Relaxed structures: Sb

A uniaxial stress strained pure Sb along [11-20]. Positive strain is tensile. The atoms and the rest of the lattice relaxed, so that the only stress is the imposed one.

Sb (R-3m), -1% uniaxial strain along [11-20], relaxed in PBEsol (GPAW):
{"group": "C2/m", "cell": {"a": 7.496, "b": 4.268, "c": 4.469, "beta": 124.47}, "sites": [["Sb", "4i", 0.2369, 0.5, 0.2085]]}

Sb (R-3m), -0.5% uniaxial strain along [11-20], relaxed in PBEsol (GPAW):
{"group": "C2/m", "cell": {"a": 7.482, "b": 4.29, "c": 4.452, "beta": 124.29}, "sites": [["Sb", "4i", 0.2365, 0.5, 0.2084]]}

Sb (R-3m), +0.5% uniaxial strain along [11-20], relaxed in PBEsol (GPAW):
{"group": "C2/m", "cell": {"a": 7.453, "b": 4.333, "c": 4.421, "beta": 123.97}, "sites": [["Sb", "4i", 0.2358, 0.5, 0.2083]]}

Sb (R-3m), +1% uniaxial strain along [11-20], relaxed in PBEsol (GPAW):
{"group": "C2/m", "cell": {"a": 7.44, "b": 4.354, "c": 4.405, "beta": 123.83}, "sites": [["Sb", "4i", 0.2355, 0.5, 0.2083]]}

Sb (R-3m), +1% uniaxial strain along [11-20], other dimensions held, relaxed in PBEsol (GPAW):
{"group": "C2/m", "cell": {"a": 7.467, "b": 4.354, "c": 4.437, "beta": 124.13}, "sites": [["Sb", "4i", 0.2361, 0.5, 0.2071]]}
